Relaxed structures: TiTa5Al2C4

In TiTa5Al2C4, one Al atom in 8 (next to 6 Al and 6 Ta) was replaced by Si, Ga or Ge. All runs used one cell of 48 atoms, in which the atoms and the lattice relaxed.

TiTa5Al2C4 (P3m1), relaxed in r2SCAN:
{"group": "P3m1", "cell": {"a": 3.097, "c": 18.995}, "sites": [["Al", "1b", "1/3", "2/3", 0.2467], ["Al", "1b", "1/3", "2/3", 0.7514], ["C", "1a", 0, 0, 0.5681], ["C", "1a", 0, 0, 0.9324], ["C", "1c", "2/3", "1/3", 0.072], ["C", "1c", "2/3", "1/3", 0.4304], ["Ta", "1a", 0, 0, 0.3643], ["Ta", "1b", "1/3", "2/3", 0.0017], ["Ta", "1b", "1/3", "2/3", 0.4988], ["Ta", "1c", "2/3", "1/3", 0.6347], ["Ta", "1c", "2/3", "1/3", 0.8691], ["Ti", "1a", 0, 0, 0.1304]]}

TiTa5Al2C4 (P3m1), relaxed in PBEsol:
{"group": "P3m1", "cell": {"a": 3.084, "c": 18.902}, "sites": [["Al", "1b", "1/3", "2/3", 0.2486], ["Al", "1b", "1/3", "2/3", 0.7537], ["C", "1a", 0, 0, 0.0674], ["C", "1a", 0, 0, 0.4318], ["C", "1c", "2/3", "1/3", 0.57], ["C", "1c", "2/3", "1/3", 0.9277], ["Ta", "1a", 0, 0, 0.6356], ["Ta", "1b", "1/3", "2/3", 0.5012], ["Ta", "1b", "1/3", "2/3", 0.9981], ["Ta", "1c", "2/3", "1/3", 0.1305], ["Ta", "1c", "2/3", "1/3", 0.3656], ["Ti", "1a", 0, 0, 0.8698]]}

TiTa5Al2C4 (P3m1), relaxed in r2SCAN+rVV10:
{"group": "P3m1", "cell": {"a": 3.091, "c": 18.965}, "sites": [["Al", "1b", "1/3", "2/3", 0.2467], ["Al", "1b", "1/3", "2/3", 0.7513], ["C", "1a", 0, 0, 0.5682], ["C", "1a", 0, 0, 0.9324], ["C", "1c", "2/3", "1/3", 0.072], ["C", "1c", "2/3", "1/3", 0.4303], ["Ta", "1a", 0, 0, 0.3642], ["Ta", "1b", "1/3", "2/3", 0.0017], ["Ta", "1b", "1/3", "2/3", 0.4988], ["Ta", "1c", "2/3", "1/3", 0.6348], ["Ta", "1c", "2/3", "1/3", 0.8689], ["Ti", "1a", 0, 0, 0.1306]]}

TiTa5Al2C4 (P3m1), relaxed in HSE06:
{"group": "P3m1", "cell": {"a": 3.091, "c": 18.947}, "sites": [["Al", "1c", "2/3", "1/3", 0.2486], ["Al", "1c", "2/3", "1/3", 0.7535], ["C", "1a", 0, 0, 0.0672], ["C", "1a", 0, 0, 0.4322], ["C", "1b", "1/3", "2/3", 0.5697], ["C", "1b", "1/3", "2/3", 0.9274], ["Ta", "1a", 0, 0, 0.6358], ["Ta", "1b", "1/3", "2/3", 0.1303], ["Ta", "1b", "1/3", "2/3", 0.3656], ["Ta", "1c", "2/3", "1/3", 0.5015], ["Ta", "1c", "2/3", "1/3", 0.9983], ["Ti", "1a", 0, 0, 0.8699]]}

TiTa5Al2C4 (P3m1), relaxed in HSE12:
{"group": "P3m1", "cell": {"a": 3.087, "c": 18.925}, "sites": [["Al", "1b", "1/3", "2/3", 0.2486], ["Al", "1b", "1/3", "2/3", 0.7535], ["C", "1a", 0, 0, 0.0671], ["C", "1a", 0, 0, 0.4323], ["C", "1c", "2/3", "1/3", 0.5697], ["C", "1c", "2/3", "1/3", 0.9273], ["Ta", "1a", 0, 0, 0.6359], ["Ta", "1b", "1/3", "2/3", 0.5016], ["Ta", "1b", "1/3", "2/3", 0.9983], ["Ta", "1c", "2/3", "1/3", 0.1303], ["Ta", "1c", "2/3", "1/3", 0.3656], ["Ti", "1a", 0, 0, 0.8698]]}

Si substituting for Al (next to 6 Al and 6 Ta) in TiTa5Al2C4 (P3m1), 1 in 8, relaxed in r2SCAN:
{"group": "P3m1", "cell": {"a": 6.192, "c": 18.909}, "sites": [["Al", "1a", 0, 0, 0.7534], ["Al", "3d", 0.0003, 0.5001, 0.7533], ["Al", "3d", 0.5033, 0.0066, 0.2485], ["C", "1b", "1/3", "2/3", 0.0697], ["C", "1b", "1/3", "2/3", 0.4297], ["C", "1c", "2/3", "1/3", 0.5686], ["C", "1c", "2/3", "1/3", 0.9292], ["C", "3d", 0.1666, 0.3333, 0.9291], ["C", "3d", 0.1667, 0.3335, 0.5687], ["C", "3d", 0.332, 0.166, 0.0689], ["C", "3d", 0.3323, 0.1661, 0.4304], ["Si", "1a", 0, 0, 0.2484], ["Ta", "1a", 0, 0, 0.5], ["Ta", "1a", 0, 0, 0.9992], ["Ta", "1b", "1/3", "2/3", 0.6348], ["Ta", "1c", "2/3", "1/3", 0.1317], ["Ta", "1c", "2/3", "1/3", 0.3646], ["Ta", "3d", 0.0004, 0.5002, 0.5002], ["Ta", "3d", 0.0006, 0.5003, 0.9993], ["Ta", "3d", 0.1655, 0.331, 0.1342], ["Ta", "3d", 0.1656, 0.3311, 0.3624], ["Ta", "3d", 0.3334, 0.1667, 0.6349], ["Ti", "1b", "1/3", "2/3", 0.8702], ["Ti", "3d", 0.3336, 0.1668, 0.8701]]}

Si substituting for Al (next to 6 Al and 6 Ta) in TiTa5Al2C4 (P3m1), 1 in 8, relaxed in PBEsol:
{"group": "P3m1", "cell": {"a": 6.166, "c": 18.815}, "sites": [["Al", "1a", 0, 0, 0.7538], ["Al", "3d", 0.0003, 0.5001, 0.7538], ["Al", "3d", 0.5032, 0.0064, 0.2485], ["C", "1b", "1/3", "2/3", 0.0696], ["C", "1b", "1/3", "2/3", 0.4297], ["C", "1c", "2/3", "1/3", 0.569], ["C", "1c", "2/3", "1/3", 0.9288], ["C", "3d", 0.1666, 0.3333, 0.9288], ["C", "3d", 0.1667, 0.3335, 0.5691], ["C", "3d", 0.332, 0.166, 0.0687], ["C", "3d", 0.3323, 0.1661, 0.4304], ["Si", "1a", 0, 0, 0.2484], ["Ta", "1a", 0, 0, 0.5002], ["Ta", "1a", 0, 0, 0.9989], ["Ta", "1b", "1/3", "2/3", 0.6348], ["Ta", "1c", "2/3", "1/3", 0.1313], ["Ta", "1c", "2/3", "1/3", 0.3649], ["Ta", "3d", 0.0003, 0.5001, 0.5002], ["Ta", "3d", 0.0006, 0.5003, 0.9991], ["Ta", "3d", 0.1655, 0.331, 0.1336], ["Ta", "3d", 0.1655, 0.3311, 0.3628], ["Ta", "3d", 0.3334, 0.1667, 0.6348], ["Ti", "1b", "1/3", "2/3", 0.8704], ["Ti", "3d", 0.3335, 0.1668, 0.8703]]}

Si substituting for Al (next to 6 Al and 6 Ta) in TiTa5Al2C4 (P3m1), 1 in 8, relaxed in r2SCAN+rVV10:
{"group": "P3m1", "cell": {"a": 6.179, "c": 18.877}, "sites": [["Al", "1a", 0, 0, 0.7534], ["Al", "3d", 0.0003, 0.5001, 0.7534], ["Al", "3d", 0.5033, 0.0065, 0.2486], ["C", "1b", "1/3", "2/3", 0.0697], ["C", "1b", "1/3", "2/3", 0.4298], ["C", "1c", "2/3", "1/3", 0.5686], ["C", "1c", "2/3", "1/3", 0.9291], ["C", "3d", 0.1667, 0.3333, 0.9291], ["C", "3d", 0.1667, 0.3335, 0.5687], ["C", "3d", 0.332, 0.166, 0.0689], ["C", "3d", 0.3323, 0.1661, 0.4304], ["Si", "1a", 0, 0, 0.2484], ["Ta", "1a", 0, 0, 0.5], ["Ta", "1a", 0, 0, 0.9991], ["Ta", "1b", "1/3", "2/3", 0.6349], ["Ta", "1c", "2/3", "1/3", 0.1319], ["Ta", "1c", "2/3", "1/3", 0.3645], ["Ta", "3d", 0.0003, 0.5002, 0.5002], ["Ta", "3d", 0.0006, 0.5003, 0.9993], ["Ta", "3d", 0.1655, 0.331, 0.1343], ["Ta", "3d", 0.1656, 0.3311, 0.3623], ["Ta", "3d", 0.3334, 0.1667, 0.635], ["Ti", "1b", "1/3", "2/3", 0.87], ["Ti", "3d", 0.3335, 0.1668, 0.87]]}

Si substituting for Al (next to 6 Al and 6 Ta) in TiTa5Al2C4 (P3m1), 1 in 8, relaxed in HSE06:
{"group": "P3m1", "cell": {"a": 6.178, "c": 18.86}, "sites": [["Al", "1a", 0, 0, 0.7537], ["Al", "3d", 0.0003, 0.5002, 0.7536], ["Al", "3d", 0.5033, 0.0066, 0.2485], ["C", "1b", "1/3", "2/3", 0.0694], ["C", "1b", "1/3", "2/3", 0.43], ["C", "1c", "2/3", "1/3", 0.5687], ["C", "1c", "2/3", "1/3", 0.9286], ["C", "3d", 0.1666, 0.3333, 0.9286], ["C", "3d", 0.1667, 0.3335, 0.5688], ["C", "3d", 0.3319, 0.166, 0.0686], ["C", "3d", 0.3323, 0.1662, 0.4306], ["Si", "1a", 0, 0, 0.2482], ["Ta", "1a", 0, 0, 0.5003], ["Ta", "1a", 0, 0, 0.9991], ["Ta", "1b", "1/3", "2/3", 0.6348], ["Ta", "1c", "2/3", "1/3", 0.1312], ["Ta", "1c", "2/3", "1/3", 0.3648], ["Ta", "3d", 0.0003, 0.5002, 0.5004], ["Ta", "3d", 0.0006, 0.5003, 0.9993], ["Ta", "3d", 0.1655, 0.3309, 0.1337], ["Ta", "3d", 0.1656, 0.3311, 0.3627], ["Ta", "3d", 0.3334, 0.1667, 0.6349], ["Ti", "1b", "1/3", "2/3", 0.8705], ["Ti", "3d", 0.3336, 0.1668, 0.8704]]}

Ga substituting for Al (next to 6 Al and 6 Ta) in TiTa5Al2C4 (P3m1), 1 in 8, relaxed in r2SCAN:
{"group": "P3m1", "cell": {"a": 6.198, "c": 18.964}, "sites": [["Al", "1a", 0, 0, 0.7533], ["Al", "3d", 0.0001, 0.5001, 0.7533], ["Al", "3d", 0.5004, 0.0008, 0.2486], ["C", "1b", "1/3", "2/3", 0.0681], ["C", "1b", "1/3", "2/3", 0.4313], ["C", "1c", "2/3", "1/3", 0.5694], ["C", "1c", "2/3", "1/3", 0.9283], ["C", "3d", 0.1667, 0.3334, 0.9283], ["C", "3d", 0.1667, 0.3334, 0.5694], ["C", "3d", 0.3329, 0.1664, 0.068], ["C", "3d", 0.333, 0.1665, 0.4314], ["Ga", "1a", 0, 0, 0.2485], ["Ta", "1a", 0, 0, 0.5009], ["Ta", "1a", 0, 0, 0.9986], ["Ta", "1b", "1/3", "2/3", 0.6355], ["Ta", "1c", "2/3", "1/3", 0.1312], ["Ta", "1c", "2/3", "1/3", 0.365], ["Ta", "3d", 0.0001, 0.5, 0.5008], ["Ta", "3d", 0.0001, 0.5, 0.9987], ["Ta", "3d", 0.1665, 0.333, 0.3647], ["Ta", "3d", 0.1665, 0.333, 0.1315], ["Ta", "3d", 0.3334, 0.1667, 0.6355], ["Ti", "1b", "1/3", "2/3", 0.8698], ["Ti", "3d", 0.3334, 0.1667, 0.8698]]}

Ga substituting for Al (next to 6 Al and 6 Ta) in TiTa5Al2C4 (P3m1), 1 in 8, relaxed in PBEsol:
{"group": "P3m1", "cell": {"a": 6.17, "c": 18.873}, "sites": [["Al", "1a", 0, 0, 0.7537], ["Al", "3d", 0.0001, 0.5, 0.7537], ["Al", "3d", 0.5007, 0.0013, 0.2486], ["C", "1b", "1/3", "2/3", 0.068], ["C", "1b", "1/3", "2/3", 0.4312], ["C", "1c", "2/3", "1/3", 0.5697], ["C", "1c", "2/3", "1/3", 0.9279], ["C", "3d", 0.1667, 0.3334, 0.928], ["C", "3d", 0.1667, 0.3334, 0.5697], ["C", "3d", 0.3329, 0.1664, 0.0678], ["C", "3d", 0.3329, 0.1665, 0.4314], ["Ga", "1a", 0, 0, 0.2484], ["Ta", "1a", 0, 0, 0.501], ["Ta", "1a", 0, 0, 0.9984], ["Ta", "1b", "1/3", "2/3", 0.6355], ["Ta", "1c", "2/3", "1/3", 0.1307], ["Ta", "1c", "2/3", "1/3", 0.3654], ["Ta", "3d", 0.0001, 0.5001, 0.9984], ["Ta", "3d", 0.0002, 0.5001, 0.5009], ["Ta", "3d", 0.1665, 0.3329, 0.1311], ["Ta", "3d", 0.1665, 0.333, 0.365], ["Ta", "3d", 0.3334, 0.1667, 0.6355], ["Ti", "1b", "1/3", "2/3", 0.87], ["Ti", "3d", 0.3334, 0.1667, 0.87]]}

Ga substituting for Al (next to 6 Al and 6 Ta) in TiTa5Al2C4 (P3m1), 1 in 8, relaxed in r2SCAN+rVV10:
{"group": "P3m1", "cell": {"a": 6.184, "c": 18.931}, "sites": [["Al", "1a", 0, 0, 0.7533], ["Al", "3d", 0.0001, 0.5, 0.7533], ["Al", "3d", 0.5005, 0.0009, 0.2487], ["C", "1b", "1/3", "2/3", 0.0682], ["C", "1b", "1/3", "2/3", 0.4313], ["C", "1c", "2/3", "1/3", 0.5694], ["C", "1c", "2/3", "1/3", 0.9282], ["C", "3d", 0.1667, 0.3334, 0.9283], ["C", "3d", 0.1667, 0.3334, 0.5694], ["C", "3d", 0.3329, 0.1664, 0.068], ["C", "3d", 0.3329, 0.1665, 0.4314], ["Ga", "1a", 0, 0, 0.2485], ["Ta", "1a", 0, 0, 0.5009], ["Ta", "1a", 0, 0, 0.9986], ["Ta", "1b", "1/3", "2/3", 0.6356], ["Ta", "1c", "2/3", "1/3", 0.1314], ["Ta", "1c", "2/3", "1/3", 0.3649], ["Ta", "3d", 0.0001, 0.5001, 0.5007], ["Ta", "3d", 0.0001, 0.5001, 0.9987], ["Ta", "3d", 0.1665, 0.333, 0.3646], ["Ta", "3d", 0.1665, 0.333, 0.1317], ["Ta", "3d", 0.3334, 0.1667, 0.6356], ["Ti", "1b", "1/3", "2/3", 0.8696], ["Ti", "3d", 0.3334, 0.1667, 0.8696]]}

Ga substituting for Al (next to 6 Al and 6 Ta) in TiTa5Al2C4 (P3m1), 1 in 8, relaxed in HSE06:
{"group": "P3m1", "cell": {"a": 6.183, "c": 18.922}, "sites": [["Al", "1a", 0, 0, 0.7535], ["Al", "3d", 0.0001, 0.5001, 0.7535], ["Al", "3d", 0.5004, 0.0008, 0.2486], ["C", "1b", "1/3", "2/3", 0.0677], ["C", "1b", "1/3", "2/3", 0.4318], ["C", "1c", "2/3", "1/3", 0.5696], ["C", "1c", "2/3", "1/3", 0.9276], ["C", "3d", 0.1667, 0.3334, 0.9276], ["C", "3d", 0.1667, 0.3334, 0.5695], ["C", "3d", 0.3329, 0.1665, 0.0676], ["C", "3d", 0.333, 0.1665, 0.4318], ["Ga", "1a", 0, 0, 0.2484], ["Ta", "1a", 0, 0, 0.5012], ["Ta", "1a", 0, 0, 0.9986], ["Ta", "1b", "1/3", "2/3", 0.6357], ["Ta", "1c", "2/3", "1/3", 0.1305], ["Ta", "1c", "2/3", "1/3", 0.3654], ["Ta", "3d", 0, 0.5, 0.9986], ["Ta", "3d", 0.1666, 0.3331, 0.1307], ["Ta", "3d", 0.1666, 0.3331, 0.3652], ["Ta", "3d", 0.3334, 0.1667, 0.6357], ["Ta", "3d", 0.5, 0.0001, 0.5011], ["Ti", "1b", "1/3", "2/3", 0.87], ["Ti", "3d", 0.3334, 0.1667, 0.87]]}

Ge substituting for Al (next to 6 Al and 6 Ta) in TiTa5Al2C4 (P3m1), 1 in 8, relaxed in r2SCAN:
{"group": "P3m1", "cell": {"a": 6.195, "c": 18.946}, "sites": [["Al", "1a", 0, 0, 0.7533], ["Al", "3d", 0.0005, 0.5002, 0.7533], ["Al", "3d", 0.5022, 0.0044, 0.2485], ["C", "1b", "1/3", "2/3", 0.0689], ["C", "1b", "1/3", "2/3", 0.4306], ["C", "1c", "2/3", "1/3", 0.5691], ["C", "1c", "2/3", "1/3", 0.9287], ["C", "3d", 0.1667, 0.3333, 0.9288], ["C", "3d", 0.1667, 0.3334, 0.5691], ["C", "3d", 0.3323, 0.1661, 0.0683], ["C", "3d", 0.3325, 0.1663, 0.431], ["Ge", "1a", 0, 0, 0.2484], ["Ta", "1a", 0, 0, 0.5007], ["Ta", "1a", 0, 0, 0.9986], ["Ta", "1b", "1/3", "2/3", 0.6351], ["Ta", "1c", "2/3", "1/3", 0.1316], ["Ta", "1c", "2/3", "1/3", 0.3647], ["Ta", "3d", 0.0001, 0.5, 0.5006], ["Ta", "3d", 0.0003, 0.5001, 0.9988], ["Ta", "3d", 0.1661, 0.3322, 0.1329], ["Ta", "3d", 0.1662, 0.3324, 0.3636], ["Ta", "3d", 0.3334, 0.1667, 0.6352], ["Ti", "1b", "1/3", "2/3", 0.87], ["Ti", "3d", 0.3335, 0.1667, 0.8699]]}

Ge substituting for Al (next to 6 Al and 6 Ta) in TiTa5Al2C4 (P3m1), 1 in 8, relaxed in PBEsol:
{"group": "P3m1", "cell": {"a": 6.169, "c": 18.85}, "sites": [["Al", "1a", 0, 0, 0.7538], ["Al", "3d", 0.0004, 0.5002, 0.7537], ["Al", "3d", 0.5023, 0.0045, 0.2485], ["C", "1b", "1/3", "2/3", 0.0687], ["C", "1b", "1/3", "2/3", 0.4305], ["C", "1c", "2/3", "1/3", 0.5694], ["C", "1c", "2/3", "1/3", 0.9283], ["C", "3d", 0.1667, 0.3333, 0.9284], ["C", "3d", 0.1667, 0.3334, 0.5694], ["C", "3d", 0.3323, 0.1661, 0.0681], ["C", "3d", 0.3325, 0.1662, 0.431], ["Ge", "1a", 0, 0, 0.2484], ["Ta", "1a", 0, 0, 0.5008], ["Ta", "1a", 0, 0, 0.9984], ["Ta", "1b", "1/3", "2/3", 0.635], ["Ta", "1c", "2/3", "1/3", 0.1312], ["Ta", "1c", "2/3", "1/3", 0.3651], ["Ta", "3d", 0, 0.5, 0.5007], ["Ta", "3d", 0.0002, 0.5001, 0.9986], ["Ta", "3d", 0.1661, 0.3321, 0.1325], ["Ta", "3d", 0.1662, 0.3323, 0.364], ["Ta", "3d", 0.3334, 0.1667, 0.6351], ["Ti", "1b", "1/3", "2/3", 0.8702], ["Ti", "3d", 0.3334, 0.1667, 0.8701]]}

Ge substituting for Al (next to 6 Al and 6 Ta) in TiTa5Al2C4 (P3m1), 1 in 8, relaxed in r2SCAN+rVV10:
{"group": "P3m1", "cell": {"a": 6.182, "c": 18.913}, "sites": [["Al", "1a", 0, 0, 0.7534], ["Al", "3d", 0.0005, 0.5002, 0.7533], ["Al", "3d", 0.5022, 0.0044, 0.2486], ["C", "1b", "1/3", "2/3", 0.0689], ["C", "1b", "1/3", "2/3", 0.4306], ["C", "1c", "2/3", "1/3", 0.5691], ["C", "1c", "2/3", "1/3", 0.9287], ["C", "3d", 0.1667, 0.3333, 0.9287], ["C", "3d", 0.1667, 0.3334, 0.5691], ["C", "3d", 0.3323, 0.1661, 0.0683], ["C", "3d", 0.3325, 0.1662, 0.431], ["Ge", "1a", 0, 0, 0.2484], ["Ta", "1a", 0, 0, 0.5007], ["Ta", "1a", 0, 0, 0.9986], ["Ta", "1b", "1/3", "2/3", 0.6351], ["Ta", "1c", "2/3", "1/3", 0.1318], ["Ta", "1c", "2/3", "1/3", 0.3646], ["Ta", "3d", 0.0001, 0.5, 0.5006], ["Ta", "3d", 0.0003, 0.5001, 0.9988], ["Ta", "3d", 0.1661, 0.3322, 0.1331], ["Ta", "3d", 0.1662, 0.3323, 0.3635], ["Ta", "3d", 0.3334, 0.1667, 0.6352], ["Ti", "1b", "1/3", "2/3", 0.8698], ["Ti", "3d", 0.3335, 0.1667, 0.8697]]}

Ge substituting for Al (next to 6 Al and 6 Ta) in TiTa5Al2C4 (P3m1), 1 in 8, relaxed in HSE06:
{"group": "P3m1", "cell": {"a": 6.18, "c": 18.899}, "sites": [["Al", "1a", 0, 0, 0.7536], ["Al", "3d", 0.0005, 0.5002, 0.7536], ["Al", "3d", 0.5023, 0.0045, 0.2485], ["C", "1b", "1/3", "2/3", 0.0685], ["C", "1b", "1/3", "2/3", 0.4308], ["C", "1c", "2/3", "1/3", 0.5692], ["C", "1c", "2/3", "1/3", 0.9282], ["C", "3d", 0.1667, 0.3333, 0.9282], ["C", "3d", 0.1667, 0.3334, 0.5692], ["C", "3d", 0.3322, 0.1661, 0.068], ["C", "3d", 0.3325, 0.1663, 0.4313], ["Ge", "1a", 0, 0, 0.2483], ["Ta", "1a", 0, 0, 0.501], ["Ta", "1a", 0, 0, 0.9985], ["Ta", "1b", "1/3", "2/3", 0.6351], ["Ta", "1c", "2/3", "1/3", 0.131], ["Ta", "1c", "2/3", "1/3", 0.365], ["Ta", "3d", 0, 0.5, 0.5009], ["Ta", "3d", 0.0003, 0.5001, 0.9988], ["Ta", "3d", 0.166, 0.3321, 0.1324], ["Ta", "3d", 0.1662, 0.3323, 0.364], ["Ta", "3d", 0.3334, 0.1667, 0.6352], ["Ti", "1b", "1/3", "2/3", 0.8703], ["Ti", "3d", 0.3335, 0.1668, 0.8702]]}

Ge substituting for Al (next to 6 Al and 6 Ta) in TiTa5Al2C4 (P3m1), 1 in 8, relaxed in HSE12:
{"group": "P3m1", "cell": {"a": 6.172, "c": 18.879}, "sites": [["Al", "1a", 0, 0, 0.7537], ["Al", "3d", 0.0005, 0.5003, 0.7536], ["Al", "3d", 0.5023, 0.0046, 0.2484], ["C", "1b", "1/3", "2/3", 0.0685], ["C", "1b", "1/3", "2/3", 0.4309], ["C", "1c", "2/3", "1/3", 0.5692], ["C", "1c", "2/3", "1/3", 0.928], ["C", "3d", 0.1667, 0.3334, 0.9281], ["C", "3d", 0.1667, 0.3334, 0.5692], ["C", "3d", 0.3321, 0.1661, 0.0679], ["C", "3d", 0.3325, 0.1663, 0.4314], ["Ge", "1a", 0, 0, 0.2483], ["Ta", "1a", 0, 0, 0.5011], ["Ta", "1a", 0, 0, 0.9985], ["Ta", "1b", "1/3", "2/3", 0.6352], ["Ta", "1c", "2/3", "1/3", 0.131], ["Ta", "1c", "2/3", "1/3", 0.365], ["Ta", "3d", 0, 0.5, 0.5009], ["Ta", "3d", 0.0003, 0.5002, 0.9988], ["Ta", "3d", 0.166, 0.332, 0.1324], ["Ta", "3d", 0.1661, 0.3323, 0.364], ["Ta", "3d", 0.3334, 0.1667, 0.6353], ["Ti", "1b", "1/3", "2/3", 0.8702], ["Ti", "3d", 0.3336, 0.1668, 0.8701]]}
